Relaxed structures: FeAlSi2

In FeAlSi2, every Al atom was replaced by Ga, In or Sn. Each began in the structure of FeAlSi2, and the atoms and the lattice relaxed within its symmetry.

FeGaSi2 (Cmcm), unstable to distortion according to a learned potential, relaxed in PBEsol (GPAW):
{"group": "Cmcm", "cell": {"a": 3.472, "b": 8.391, "c": 7.212}, "sites": [["Fe", "4c", 0, 0.2208, 0.75], ["Ga", "4c", 0, 0.0612, 0.25], ["Si", "8f", 0, 0.3549, 0.043]]}

FeInSi2 (Cmcm), unstable to distortion according to a learned potential, relaxed in PBEsol (GPAW):
{"group": "Cmcm", "cell": {"a": 3.586, "b": 8.985, "c": 7.241}, "sites": [["Fe", "4c", 0, 0.2244, 0.75], ["In", "4c", 0, 0.0555, 0.25], ["Si", "8f", 0, 0.3445, 0.0461]]}

FeSnSi2 (Cmcm), relaxed in PBEsol (GPAW):
{"group": "Cmcm", "cell": {"a": 3.677, "b": 8.613, "c": 7.436}, "sites": [["Fe", "4c", 0, 0.2214, 0.75], ["Si", "8f", 0, 0.3524, 0.0429], ["Sn", "4c", 0, 0.0662, 0.25]]}

FeSnSi2 (Cmcm), held on the lattice of FeAlSi2, relaxed in r2SCAN (VASP):
{"group": "Cmcm", "cell": {"a": 3.478, "b": 8.325, "c": 7.071}, "sites": [["Fe", "4c", 0, 0.2219, 0.75], ["Si", "8f", 0, 0.3537, 0.0431], ["Sn", "4c", 0, 0.0638, 0.25]]}

FeSnSi2 (Cmcm), held on the lattice of FeAlSi2, relaxed in PBEsol (GPAW):
{"group": "Cmcm", "cell": {"a": 3.476, "b": 8.386, "c": 7.091}, "sites": [["Fe", "4c", 0, 0.223, 0.75], ["Si", "8f", 0, 0.3544, 0.0431], ["Sn", "4c", 0, 0.0629, 0.25]]}
